Trigonal Nb2Ge from first principles

Nb2Ge was built from Nb2C (P-3m1) by replacing C by Ge.

VASP relaxed the cell in PBEsol, with PBE PAW potentials (Ge_d, Nb_sv), a 520 eV cutoff, Gaussian smearing of 0.1 eV. A copy was also relaxed with the machine-learned potential PET-OMat-S.

Computing times, on virtual CPUs of a shared server
Method | k-points | One run
PBEsol (VASP) | 12×12×7 | not given
r2SCAN (GPAW) | 12×12×7 | 2 min on 2 CPUs
PET-OMat-S | n/a | under 1 s on 1 CPU
One run is the wall time to compute the 3-atom cell from scratch, at fixed geometry with those k-points, plus any analysis of its bands, orbitals and charges, which differs between methods.

The plasma energy is the unscreened one, from the bands' slopes on the Fermi surface, which was sampled on a fine grid of its own, and not on the k-mesh. It is not the plasmon's energy, which is shifted by transitions between bands. Among metals that have been measured, Drude fits to optical data mostly come within 10% of such values for simple and noble metals. They are up to about 40% lower for transition metals and their compounds, and lower still for strongly correlated ones. The mean over directions is a root mean square. The product ρλ of resistivity and mean free path follows from the Fermi surface alone, which was sampled on a fine grid of its own, and not on the k-mesh. It assumes one mean free path λ for all electrons, and gives neither ρ nor λ by itself. The smaller it is, the less resistivity a thin film's or wire's surfaces add. As a guide to real films it is rough: among metals that have been measured, fits to resistivity against thickness match it for some, and are larger for most, at times tenfold. The mean over directions is a harmonic one.

data_Nb2Ge
_symmetry_space_group_name_H-M 'P-3m1'
_symmetry_Int_Tables_number 164
_cell_length_a 3.327
_cell_length_b 3.327
_cell_length_c 5.566
_cell_angle_alpha 90
_cell_angle_beta 90
_cell_angle_gamma 120
loop_
_atom_site_label
_atom_site_fract_x
_atom_site_fract_y
_atom_site_fract_z
Ge1 0 0 0
Nb1 0.3333 0.6667 0.3183

Formation energy (eV/atom): PBEsol gives −0.027, PET-OMat-S gives −0.005
Volume per atom (Å³): PBEsol gives 17.78, PET-OMat-S gives 18.48
Drude plasma energy (mean over directions), in eV: PBEsol gives 5.40
Resistivity times mean free path, ρλ (mean over directions), in 10⁻¹⁶ Ω m²: PBEsol gives 10.9

It has no band gap in PBEsol, and the states at the Fermi level are mainly Nb d.

At 0 K, PBEsol finds no imaginary vibration at the zone centre.